Hf8C3N3 (Cm)

Hf8C3N3 was modelled from Hf8C3N3 (C2/m; itself made from Nb4N3 by substitution) by rearranging the C and N atoms into a pattern of space group Cm.

Structure relaxed by r2SCAN in the program VASP. Relaxed separately: the machine-learned potential SevenNet-0.

Computing times, on virtual CPUs of a shared Intel Xeon server
Method | k-points | One run
r2SCAN (VASP) | 8×8×4 | not given
r2SCAN (GPAW) | 8×8×4 | 32 min on 8 CPUs
MS2 (VASP) | 8×8×4 | not given
SevenNet-0 | n/a | under 1 s on 1 CPU
One run is the wall time to compute the 14-atom cell from scratch, at fixed geometry with those k-points, plus any analysis of its bands, orbitals and charges, which differs between methods.

The formation energy's elemental references include diamond-cubic C. The density of states is a broadened average over interpolated bands, and can be 20% or more from the value at the Fermi level itself. The k-mesh alone can make changes of about 3% in the density of states, so its trend here is hardly resolved.

The crystal is monoclinic (Cm). Its primitive cell in fractional coordinates:
a, b, c = 5.63, 5.63, 9.093 Å; α, β, γ = 113.83°, 113.83°, 47.56°
C 0.7514 0.7514 0.6282
C 0.0007 0.0007 0.5013
C 0.0026 0.0026 0.0051
N 0.2505 0.2505 0.3753
N 0.2525 0.2525 0.8813
N 0.7517 0.7517 0.128
Hf 0.502 0.502 0.0028
Hf 0.2405 0.2405 0.623
Hf 0.7635 0.7635 0.883
Hf 0.0019 0.0019 0.7535
Hf 0.5012 0.5012 0.5039
Hf 0.2398 0.2398 0.122
Hf 0.763 0.763 0.3851
Hf 0.0013 0.0013 0.253

Formation energy (eV/atom): r2SCAN gives −1.371, SevenNet-0 gives −1.232
Volume per atom (Å³): r2SCAN gives 13.63, SevenNet-0 gives 13.89
Bulk modulus (GPa): SevenNet-0 gives 206
Density of states within 0.4 eV of E_F (states/eV per atom): r2SCAN gives 0.41

It has no band gap in r2SCAN, and the states at the Fermi level are mainly Hf d.

At 0 K, SevenNet-0 finds no imaginary vibration in a supercell of 56 atoms.